Relaxed structures: WMoO6

In WMoO6, every Mo atom was replaced by Cr, Te or Re. Each began in the structure of WMoO6, and the atoms and the lattice relaxed within its symmetry.

WCrO6 (P4/mmm), spin-polarized, unstable to distortion according to a learned potential, relaxed in PBE (VASP):
{"group": "P4/mmm", "cell": {"a": 3.758, "c": 7.433}, "sites": [["Cr", "1a", 0, 0, 0], ["O", "2e", 0, 0.5, 0.5], ["O", "2f", 0, 0.5, 0], ["O", "2g", 0, 0, 0.2426], ["W", "1b", 0, 0, 0.5]]}

WTeO6 (P4/mmm), unstable to distortion according to a learned potential, relaxed in PBE (VASP):
{"group": "P4/mmm", "cell": {"a": 3.828, "c": 7.645}, "sites": [["O", "2e", 0, 0.5, 0.5], ["O", "2f", 0, 0.5, 0], ["O", "2g", 0, 0, 0.2508], ["Te", "1a", 0, 0, 0], ["W", "1b", 0, 0, 0.5]]}

WCrO6 (P4/mmm), held on the lattice of WMoO6, spin-polarized, relaxed in PBE (VASP):
{"group": "P4/mmm", "cell": {"a": 3.827, "c": 7.654}, "sites": [["Cr", "1a", 0, 0, 0], ["O", "2e", 0, 0.5, 0.5], ["O", "2f", 0, 0.5, 0], ["O", "2g", 0, 0, 0.2445], ["W", "1b", 0, 0, 0.5]]}
